SmRh2InBi (I4mm)

The starting structure is that of SmRh2Ge2 (I4/mmm), with Ge replaced by equal parts of In and Bi in one ordered arrangement.

Structure relaxed by PBEsol in the program VASP. Also run on that structure: r2SCAN (VASP). Relaxed separately: the machine-learned potential PET-OMat-S.

Computing times, on virtual CPUs of a shared server
Method | k-points | One run
PBEsol (VASP) | 10×10×10 | 3.5 min on 8 CPUs
r2SCAN (VASP) | 10×10×10 | 10 min on 8 CPUs
PET-OMat-S | n/a | under 1 s on 1 CPU
One run is the wall time to compute the 5-atom cell from scratch, at fixed geometry with those k-points, plus any analysis of its bands, orbitals and charges, which differs between methods.

A machine-learned potential finds that this structure, once disturbed, distorts and gains at least 70 meV per atom. The density of states is a broadened average over interpolated bands, and can be 20% or more from the value at the Fermi level itself. PBEsol: Without U the 4f levels lie too near the Fermi level. r2SCAN: Without U the 4f levels lie too near the Fermi level. The spins were started parallel, and another order may lie lower.

The crystal is tetragonal (I4mm). Its primitive cell in fractional coordinates:
a, b, c = 4.395, 4.395, 6.546 Å; α, β, γ = 109.62°, 70.38°, 90°
Rh 0.7468 0.7532 0.5064
Rh 0.2468 0.2532 0.5064
In 0.6271 0.3729 0.7458
Sm 0.0063 0.9937 0.9874
Bi 0.373 0.627 0.2539

At 0 K, PET-OMat-S finds it unstable, with imaginary vibration in a supercell of 40 atoms (down to 36i cm⁻¹).

Property | Method and value
Formation energy (eV/atom) | PBEsol gives −0.386, PET-OMat-S gives −0.362
Spin moment per atom (μB) | PBEsol gives 1.19, r2SCAN gives 1.19
Volume per atom (Å³) | PBEsol gives 22.26, PET-OMat-S gives 23.01
Bulk modulus (GPa) | PET-OMat-S gives 66
Density of states at E_F (states/eV per atom) | PBEsol gives 2.14, r2SCAN gives 1.12

It has no band gap in PBEsol, and the states at the Fermi level are mainly Sm f.